Relaxed structures: MgCdTe2

Films of MgCdTe2 with (11-20) faces were cut to different thicknesses. Each has the bulk's composition, and bare surfaces. Indices refer to the conventional cell of the ordered crystal (R3m). On the cubic axes of the simpler crystal in which Mg and Cd aren't told apart, (11-20) is of the type {110}. The in-plane lattice was held at the bulk's, and all atoms relaxed.

The (11-20) surface of MgCdTe2 (R3m), 7.0 Å film, relaxed in PBE:
12
Lattice="8.0236 0 0 -2.6905 7.5844 0 0 0 17.6462" pbc="T T F"
Te -1.319 6.648 6.298
Te 3.975 2.815 6.359
Mg 3.824 0.135 6.976
Cd 6.447 3.95 6.979
Te 0.189 2.733 8.823
Mg 2.88 3.648 8.823
Te 2.819 6.506 8.823
Cd -2.423 7.418 8.823
Mg 3.824 0.135 10.67
Cd 6.447 3.95 10.667
Te 3.975 2.815 11.287
Te -1.319 6.648 11.348

The (11-20) surface of MgCdTe2 (R3m), 9.3 Å film, relaxed in PBE:
16
Lattice="8.0236 0 0 -2.6905 7.5844 0 0 0 19.9693" pbc="T T F"
Te -1.313 6.632 6.241
Te 3.994 2.812 6.314
Mg 3.731 0.19 7.14
Cd 6.409 3.983 7.101
Cd -2.559 7.491 8.625
Mg 2.812 3.71 8.664
Te 0.147 2.773 8.926
Te 2.753 6.537 8.931
Te 4.099 2.745 11.038
Te -1.198 6.565 11.043
Cd -1.214 3.699 11.344
Mg 1.466 7.502 11.305
Mg 2.386 3.983 12.829
Cd 7.754 0.191 12.868
Te 0.032 2.84 13.729
Te 2.649 6.604 13.655

The (11-20) surface of MgCdTe2 (R3m), 11.6 Å film, relaxed in PBE:
20
Lattice="8.0236 0 0 -2.6905 7.5844 0 0 0 22.2924" pbc="T T F"
Te -1.358 6.67 6.268
Te 3.934 2.845 6.353
Cd 6.373 4.004 7.045
Mg 3.72 0.2 7.085
Cd -2.548 7.491 8.709
Te 0.131 2.779 8.836
Mg 2.798 3.714 8.752
Te 2.753 6.544 8.854
Te 4.041 2.772 11.146
Cd -1.265 3.728 11.146
Te -1.243 6.605 11.146
Mg 1.444 7.519 11.146
Te 2.753 6.544 13.438
Te 0.131 2.779 13.457
Mg 2.798 3.714 13.54
Cd -2.548 7.491 13.583
Mg 3.72 0.2 15.207
Cd 6.373 4.004 15.247
Te 3.934 2.845 15.939
Te -1.358 6.67 16.025

The (11-20) surface of MgCdTe2 (R3m), 13.9 Å film, relaxed in PBE:
24
Lattice="8.0236 0 0 -2.6905 7.5844 0 0 0 24.6155" pbc="T T F"
Te -1.36 6.667 6.247
Te 3.935 2.849 6.34
Mg 3.696 0.214 7.118
Cd 6.365 4.012 7.073
Mg 2.774 3.735 8.715
Cd -2.589 7.511 8.653
Te 0.114 2.791 8.877
Te 2.725 6.561 8.9
Te 4.047 2.775 11.086
Te -1.25 6.604 11.07
Cd -1.271 3.737 11.222
Mg 1.421 7.531 11.222
Mg 2.767 3.738 13.393
Cd -2.616 7.529 13.393
Te 0.096 2.812 13.545
Te 2.702 6.567 13.529
Te 4.07 2.768 15.715
Te -1.231 6.583 15.738
Mg 1.429 7.527 15.901
Cd -1.244 3.719 15.962
Cd 7.71 0.22 17.543
Mg 2.35 4.006 17.497
Te 2.589 6.641 18.275
Te -0.015 2.875 18.369
